SrNi2P2 (I4/mmm)

The starting structure is a calculated one from the Materials Cloud three-dimensional crystals database, as copied in the data set Massive Atomic Diversity.

How was it computed?
Structure relaxed by r2SCAN in our DFT code. Also run on that structure: the hybrid HSE06 (our DFT code). Relaxed separately: PBEsol (our DFT code) and the machine-learned potential MACE-MPA-0.

Computing times, on virtual CPUs of a shared AMD EPYC server
Method | k-points | One run
r2SCAN (our DFT code) | 10×10×10 | 40 s on 1 CPU
r2SCAN (VASP) | 10×10×10 | not given
PBEsol (our DFT code) | 10×10×10 | 23 s on 1 CPU
r2SCAN-L (VASP) | 10×10×10 | not given
r2SCAN (our DFT code, second run) | 10×10×10 | 26 s on 1 CPU
HISS (our DFT code) | 10×10×10 | 39 s on 8 CPUs
HSE06 (our DFT code) | 10×10×10 | 44 s on 8 CPUs
MACE-MPA-0 | n/a | under 1 s on 1 CPU
PBEsol+DMFT (w2dynamics) | 10×10×10 | not given
One run is the wall time to compute the 5-atom cell from scratch, at fixed geometry with those k-points, plus any analysis of its bands, orbitals and charges, which differs between methods. DMFT's k-points and times are for primitive cells, which can have fewer atoms, and one run covers its bands and all the iterations of its loop.

The properties listed below are for a state with no moment on Ni. The formation energy's elemental references include orthorhombic P. HSE06 tends to make a metal's bands too wide and its moments too large, so a GGA is often nearer to measurement. The density of states is a broadened average over interpolated bands, and can be 20% or more from the value at the Fermi level itself.

What does the calculation predict?
Formation energy (eV/atom): r2SCAN gives −0.874, PBEsol gives −0.858, MACE-MPA-0 gives −0.791
Volume per atom (Å³): r2SCAN gives 16.81, PBEsol gives 15.93, MACE-MPA-0 gives 17.11
Bulk modulus (GPa): PBEsol gives 65, MACE-MPA-0 gives 53
Density of states at E_F (states/eV per atom): r2SCAN gives 0.60, HSE06 gives 0.45, PBEsol gives 0.63
Highest phonon at Γ (cm⁻¹): PBEsol gives 336, MACE-MPA-0 gives 288

It has no band gap in r2SCAN. It has none in HISS or HSE06 either. Dynamical mean-field theory (PBEsol+DMFT in w2dynamics; U = 8.5 eV and J = 0.93 eV on Ni d; a static U of 2 eV on P p) describes the paramagnet at 600 K. Such results depend on U and J, and some true Mott insulators stay metals. The paramagnet is a Fermi liquid. It has a mass enhancement of 1.2 and no large unscreened d moment.

What has been measured?
A sample of this composition has been made, with a cell that fits Immm (Huhnt et al., 1997).

What is known of its stability?
At 0 K, PBEsol finds no imaginary vibration at the zone centre.

Where are the atoms?
The crystal is tetragonal (I4/mmm). Its primitive cell in JSON:
{"lattice_angstrom": [[0.0, -3.886, 0.0], [-3.886, 0.0, 0.0], [1.943, -1.943, -5.565]], "species": ["P", "P", "Ni", "Ni", "Sr"], "fractional": [[0.3482, 0.6518, 0.3035], [0.6518, 0.3482, 0.6965], [0.75, 0.75, 0.5], [0.25, 0.25, 0.5], [0.0, 0.0, 0.0]]}